Relaxed structures: CoAg4Al3

One point defect at a time was put into CoAg4Al3: Co vacancy; Al-on-Ag antisite (site 1 of 4); Ag vacancy (site 4 of 4). The perfect cell has 32 atoms. Its lattice was held, and the atoms relaxed.

CoAg4Al3 (R3m), spin-polarized, relaxed in PBEsol:
{"group": "R3m", "cell": {"a": 2.845, "c": 52.134}, "sites": [["Ag", "3a", 0, 0, 0.1271], ["Ag", "3a", 0, 0, 0.369], ["Ag", "3a", 0, 0, 0.7481], ["Ag", "3a", 0, 0, 0.8793], ["Al", "3a", 0, 0, 0.2569], ["Al", "3a", 0, 0, 0.5026], ["Al", "3a", 0, 0, 0.9924], ["Co", "3a", 0, 0, 0.6247]]}

A neutral Co vacancy in CoAg4Al3 (R3m), 32-atom cell, spin-polarized, relaxed in PBEsol:
{"group": "R3m", "cell": {"a": 5.69, "c": 52.134}, "sites": [["Ag", "3a", 0, 0, 0.1201], ["Ag", "3a", 0, 0, 0.2523], ["Ag", "3a", 0, 0, 0.6316], ["Ag", "3a", 0, 0, 0.873], ["Ag", "9b", 0.0003, 0.5001, 0.873], ["Ag", "9b", 0.0004, 0.5002, 0.2521], ["Ag", "9b", 0.0005, 0.5003, 0.6315], ["Ag", "9b", 0.1669, 0.3338, 0.4536], ["Al", "3a", 0, 0, 0.0081], ["Al", "3a", 0, 0, 0.4972], ["Al", "3a", 0, 0, 0.7426], ["Al", "9b", 0.0018, 0.5009, 0.0087], ["Al", "9b", 0.1669, 0.3338, 0.8305], ["Al", "9b", 0.168, 0.336, 0.0752], ["Co", "9b", 0.0006, 0.5003, 0.3753]]}

A neutral Al-on-Ag antisite (site 1 of 4) in CoAg4Al3 (R3m), 32-atom cell, spin-polarized, relaxed in PBEsol:
{"group": "R3m", "cell": {"a": 5.69, "c": 52.134}, "sites": [["Ag", "3a", 0, 0, 0.252], ["Ag", "3a", 0, 0, 0.6311], ["Ag", "3a", 0, 0, 0.8733], ["Ag", "9b", 0.0002, 0.5001, 0.252], ["Ag", "9b", 0.1667, 0.3334, 0.9643], ["Ag", "9b", 0.1667, 0.3335, 0.4541], ["Ag", "9b", 0.1668, 0.3336, 0.2065], ["Al", "3a", 0, 0, 0.0074], ["Al", "3a", 0, 0, 0.1208], ["Al", "3a", 0, 0, 0.4974], ["Al", "3a", 0, 0, 0.7429], ["Al", "9b", 0.0014, 0.5007, 0.7427], ["Al", "9b", 0.1667, 0.3333, 0.3408], ["Al", "9b", 0.167, 0.3341, 0.8312], ["Co", "3a", 0, 0, 0.3751], ["Co", "9b", 0.0001, 0.5001, 0.3751]]}

A neutral Ag vacancy (site 4 of 4) in CoAg4Al3 (R3m), 32-atom cell, spin-polarized, relaxed in PBEsol:
{"group": "R3m", "cell": {"a": 5.69, "c": 52.134}, "sites": [["Ag", "3a", 0, 0, 0.1206], ["Ag", "3a", 0, 0, 0.2523], ["Ag", "3a", 0, 0, 0.8732], ["Ag", "9b", 0.0015, 0.5008, 0.2528], ["Ag", "9b", 0.1668, 0.3336, 0.4539], ["Ag", "9b", 0.1669, 0.3337, 0.2067], ["Ag", "9b", 0.1672, 0.3345, 0.9645], ["Al", "3a", 0, 0, 0.006], ["Al", "3a", 0, 0, 0.4976], ["Al", "3a", 0, 0, 0.7421], ["Al", "9b", 0.0056, 0.5028, 0.0074], ["Al", "9b", 0.1667, 0.3334, 0.0762], ["Al", "9b", 0.1668, 0.3336, 0.8309], ["Co", "3a", 0, 0, 0.3756], ["Co", "9b", 0.1691, 0.3383, 0.708]]}
